Relaxed structures: Sr2Co2O5

In Sr2Co2O5, one Co atom in 8 (site 1 of 2) was replaced by Mn or Rh. All runs used one cell of 36 atoms, in which the atoms and the lattice relaxed.

Sr2Co2O5 (Cm), spin-polarized, relaxed in PBEsol:
{"group": "Cm", "cell": {"a": 7.5, "b": 16.12, "c": 5.3, "beta": 134.94}, "sites": [["Co", "2a", 0.178, 0, 0.3895], ["Co", "2a", 0.322, 0.5, 0.5333], ["Co", "4b", 0.25, 0.25, 0.5], ["O", "2a", 0.1233, 0, 0.0022], ["O", "2a", 0.3764, 0.5, 0.2551], ["O", "4b", 0.0007, 0.2479, 0], ["O", "4b", 0.2305, 0.3925, 0.488], ["O", "4b", 0.2696, 0.1075, 0.5273], ["O", "4b", 0.4993, 0.2521, 0.4986], ["Sr", "4b", 0.2441, 0.36, 0.9951], ["Sr", "4b", 0.2559, 0.14, 0.0069]]}

Mn substituting for Co (site 1 of 2) in Sr2Co2O5 (Cm), 1 in 8, spin-polarized, relaxed in PBEsol:
36
Lattice="0.0284 5.4262 -5.3862 -0.0286 -5.4228 -5.3827 -7.7448 -2.7544 2.6929" pbc="T T T"
O -0.066 1.348 -9.382
Sr -6.05 -2.711 -8.064
Sr -1.718 -2.67 -8.068
O -2.028 -0.137 -8.098
O -7.679 -4.096 -6.689
O -0.09 -4.07 -6.709
O -0.063 1.331 -6.728
O -3.907 -4.631 -6.169
O -3.861 0.793 -6.172
Mn -7.74 -2.752 -5.368
Co -0.044 -2.709 -5.371
O -5.716 -2.613 -5.404
O -2.225 -2.525 -5.425
Sr -6.025 -0.08 -5.375
Sr -1.696 -0.029 -5.351
O -2.196 2.906 -5.416
Co -3.923 -3.081 -5.202
Co -3.889 2.331 -5.204
O -7.683 -4.082 -4.033
O -7.657 1.32 -4.019
O -0.055 1.368 -4.018
O -3.872 -3.543 -3.479
O -3.851 1.88 -3.481
O -5.532 -5.657 -2.722
Sr -6.043 -2.723 -2.66
Sr -1.721 -2.661 -2.665
O -5.53 -0.228 -2.737
O -2.081 -0.154 -2.716
Co -7.707 -0.041 -2.682
Co -0.002 0.001 -2.676
Co -3.842 -5.093 -2.513
Co -3.834 0.344 -2.506
O -7.69 -4.12 -1.324
O -5.667 -2.598 -0.03
Sr -6.026 -0.091 0.024
Sr -1.702 -0.038 0.011

Mn substituting for Co (site 1 of 2) in Sr2Co2O5 (Cm), 1 in 8, spin-polarized, relaxed in r2SCAN (doubtful):
36
Lattice="0.017 5.4726 -5.3715 -0.019 -5.5144 -5.4136 -7.9422 -2.762 2.6841" pbc="T T T"
Sr -6.197 -2.758 -8.113
Sr -1.768 -2.72 -8.087
O -2.09 -0.128 -8.118
O -0.056 1.299 -6.774
O -7.889 -4.135 -6.723
O -4.01 -4.844 -6.034
O -3.944 0.623 -6.013
O -2.349 -2.553 -5.507
Mn -7.941 -2.792 -5.412
Co -0.017 -2.77 -5.414
O -5.857 -2.685 -5.426
Sr -6.173 -0.1 -5.402
Sr -1.741 -0.075 -5.368
Co 0.007 2.727 -5.393
O -2.212 2.899 -5.439
Co -4.036 -3.122 -5.229
Co -3.941 2.378 -5.203
O -7.885 -4.128 -4.08
O -0.077 -4.153 -4.045
O -7.866 1.328 -4.039
O -0.059 1.38 -4.048
O -3.98 -3.449 -3.346
O -3.954 2.07 -3.299
O -5.607 -5.756 -2.786
O -5.712 -0.205 -2.779
O -2.279 -0.224 -2.756
Sr -6.188 -2.729 -2.685
Sr -1.764 -2.709 -2.706
Co -3.923 -5.174 -2.524
Co -3.987 0.315 -2.521
O -7.872 -4.148 -1.351
O -0.074 1.341 -1.361
O -5.669 -2.579 -0.092
Co -7.94 -2.775 -0.022
Sr -6.186 -0.082 0.013
Sr -1.761 -0.049 -0.022

Rh substituting for Co (site 1 of 2) in Sr2Co2O5 (Cm), 1 in 8, spin-polarized, relaxed in PBEsol:
36
Lattice="0.0344 5.4987 -5.4172 -0.0374 -5.4944 -5.4127 -7.7465 -2.8008 2.7064" pbc="T T T"
O -2.087 -0.221 -8.164
Rh -0.024 0.004 -8.115
Sr -1.713 -2.729 -8.03
O -0.111 1.42 -6.716
O -3.912 -4.67 -6.206
O -3.864 0.815 -6.211
O -2.343 -2.493 -5.458
O -2.208 2.985 -5.471
Sr -1.732 -5.492 -5.422
O -5.71 -2.58 -5.447
Sr -1.698 -0.077 -5.362
Co -0.211 2.766 -5.406
Sr -6.022 -0.06 -5.339
Co -3.982 -3.13 -5.218
Co -3.884 2.357 -5.238
O -0.156 -4.06 -4.078
O -7.645 1.346 -4.051
O -7.656 -4.21 -4.007
O -0.086 1.37 -4.023
O -3.91 -3.633 -3.498
O -3.811 1.901 -3.505
Sr -1.738 -2.65 -2.752
O -5.389 -0.312 -2.778
O -5.551 -5.78 -2.727
Co -7.554 -5.559 -2.69
Sr -6.061 -2.716 -2.661
O -2.019 -0.144 -2.71
Sr -6.006 2.697 -2.716
Co -3.862 -5.173 -2.517
Co -3.769 0.349 -2.525
O -7.606 1.262 -1.377
O -7.659 -4.166 -1.314
O -0.037 1.349 -1.34
Co -7.725 -2.803 0.02
O -5.687 -2.65 -0.013
Sr -6.024 -0.155 -0.044

Rh substituting for Co (site 1 of 2) in Sr2Co2O5 (Cm), 1 in 8, spin-polarized, relaxed in r2SCAN (doubtful):
36
Lattice="0.0066 5.5844 -5.4344 -0.0106 -5.5682 -5.4179 -7.8875 -2.805 2.7144" pbc="T T T"
Sr -6.152 -2.722 -8.179
O -2.099 -0.161 -8.196
Sr -1.757 -2.744 -8.125
O -0.096 1.446 -6.741
O -3.987 -4.853 -6.056
O -3.907 0.697 -6.069
O -5.784 -2.603 -5.456
O -2.314 -2.544 -5.509
O -2.183 3.013 -5.49
Rh -7.888 -2.79 -5.433
Co -0.03 -2.778 -5.431
Sr -1.738 -0.062 -5.357
Sr -6.13 -0.024 -5.426
Co -3.894 2.448 -5.251
Co -3.995 -3.143 -5.23
O -0.095 -4.12 -4.099
O -7.801 -4.22 -4.027
O -0.106 1.356 -4.018
O -3.939 2.077 -3.353
O -3.949 -3.498 -3.348
O -5.56 -5.84 -2.793
O -2.321 -0.267 -2.784
O -5.708 -0.214 -2.79
Sr -6.142 -2.729 -2.652
Sr -1.75 -2.687 -2.699
Co -7.88 -0.008 -2.724
Co -0.005 0.003 -2.719
Co -3.894 -5.221 -2.517
Co -3.995 0.336 -2.537
O -7.792 1.325 -1.404
O -0.111 1.347 -1.392
O -7.784 -4.165 -1.314
O -5.572 -2.549 -0.094
Sr -6.146 -0.121 0.017
Sr -1.755 -0.063 -0.047
O -7.785 -4.134 1.311
